Crystal record: Ga2Al4N5As (P3m1)

The starting structure is that of AlN (P6_3mc), with 1/6 of the N replaced by As and 1/3 of the Al replaced by Ga in one ordered arrangement.

We optimised the atoms and lattice with plane-wave r2SCAN in VASP, keeping the symmetry. For comparison we relaxed it with PBEsol (VASP), the machine-learned potential PET-OMat-S and optPBE-vdW (VASP).

Computing times, on virtual CPUs of a shared Intel Xeon server
Method | k-points | One run
r2SCAN (VASP) | 11×11×2 | 3.8 min on 1 CPU
PBEsol (VASP) | 11×11×2 | 2 min on 1 CPU
optPBE-vdW (VASP) | 11×11×2 | 2.5 min on 1 CPU
r2SCAN+rVV10 (VASP) | 11×11×2 | 13 min on 1 CPU
HSE06 (VASP) | 10×10×2 | 11 min on 16 CPUs
M06-SX (VASP) | 6×6×1 | 4.3 min on 12 CPUs
PET-OMat-S | n/a | under 1 s on 1 CPU
One run is the wall time to compute the 12-atom cell from scratch, at fixed geometry with those k-points, plus any analysis of its bands, orbitals and charges, which differs between methods. HSE06 (VASP) takes its exact exchange from every second k-point along each axis.

optPBE-vdW is a nonlocal van der Waals functional whose exchange was fitted to molecular dimers. The density of states is a broadened average over interpolated bands, and can be 20% or more from the value at the Fermi level itself.

The crystal is trigonal (P3m1). Its primitive cell in fractional coordinates:
a, b, c = 3.221, 3.221, 16.376 Å; α, β, γ = 90°, 90°, 120°
N 0.6667 0.3333 0.2603
N 0.3333 0.6667 0.1105
N 0.6667 0.3333 0.6526
N 0.6667 0.3333 0.9611
N 0.3333 0.6667 0.812
Al 0.6667 0.3333 0.1441
Al 0.6667 0.3333 0.5378
Al 0.6667 0.3333 0.8454
Al 0.3333 0.6667 0.9948
Ga 0.3333 0.6667 0.2989
Ga 0.3333 0.6667 0.6915
As 0.3333 0.6667 0.4511

At 0 K, PET-OMat-S finds no imaginary vibration in a supercell of 48 atoms.

Property | r2SCAN | PBEsol | PET-OMat-S | optPBE-vdW
Formation energy (eV/atom) | −0.972 | −0.871 | −0.835 | −0.893
Volume per atom (Å³) | 12.26 | 12.24 | 12.45 | 12.69
Bulk modulus (GPa) | n/a | n/a | 142 | n/a
Density of states within 0.4 eV of E_F (states/eV per atom) | 0.15 | 0.18 | n/a | 0.17

It has no band gap in r2SCAN. It has none in HSE06 either.